Trigonal YSc2O3 from first principles

YSc2O3 was derived from YSc2S3 (P-3m1) by replacing S by O.

Method
We optimised the atoms and lattice with plane-wave r2SCAN in VASP, keeping the symmetry. We then ran RPA@r2SCAN (VASP) on the result. For comparison we relaxed it with PBEsol (VASP) and the machine-learned potential MACE-MPA-0.

Computing times, on virtual CPUs of a shared Intel Xeon server
Method | k-points | One run
r2SCAN (VASP) | 13×13×5 | 3.5 min on 1 CPU
PBEsol (VASP) | 13×13×5 | 90 s on 1 CPU
SCAN+rVV10 (VASP) | 13×13×5 | 4 min on 1 CPU
RPA@r2SCAN (VASP) | n/a | 33 min on 16 CPUs
MACE-MPA-0 | n/a | under 1 s on 1 CPU
One run is the wall time to compute the 6-atom cell from scratch, at fixed geometry with those k-points, plus any analysis of its bands, orbitals and charges, which differs between methods. The RPA's time for a cell covers about twenty starts of its program, on the primitive cell and several k-meshes, which count as one run.

The RPA's numerical error is about 5 meV per atom in a crystal with a clear gap and 15 in one without, or at times three times that, so it doesn't resolve smaller differences. The density of states is a broadened average over interpolated bands, and can be 20% or more from the value at the Fermi level itself.

Structure
data_YSc2O3
_symmetry_space_group_name_H-M 'P-3m1'
_symmetry_Int_Tables_number 164
_cell_length_a 3.209
_cell_length_b 3.209
_cell_length_c 8.096
_cell_angle_alpha 90
_cell_angle_beta 90
_cell_angle_gamma 120
loop_
_atom_site_label
_atom_site_fract_x
_atom_site_fract_y
_atom_site_fract_z
O1 0 0 0.5
O2 0.6667 0.3333 0.1985
Sc1 0.3333 0.6667 0.3397
Y1 0 0 0

Properties
Property | Method and value
Formation energy (eV/atom) | r2SCAN gives −3.108, PBEsol gives −3.028, RPA@r2SCAN gives −3.037, MACE-MPA-0 gives −2.963
Volume per atom (Å³) | r2SCAN gives 12.03, PBEsol gives 11.68, MACE-MPA-0 gives 12.25
Bulk modulus (GPa) | MACE-MPA-0 gives 177
Density of states at E_F (states/eV per atom) | r2SCAN gives 0.39, PBEsol gives 0.39

It has no band gap in r2SCAN, and the states at the Fermi level are mainly Sc d and Y d.

Stability
At 0 K, MACE-MPA-0 finds it unstable, with imaginary vibration in a supercell of 24 atoms (down to 82i cm⁻¹).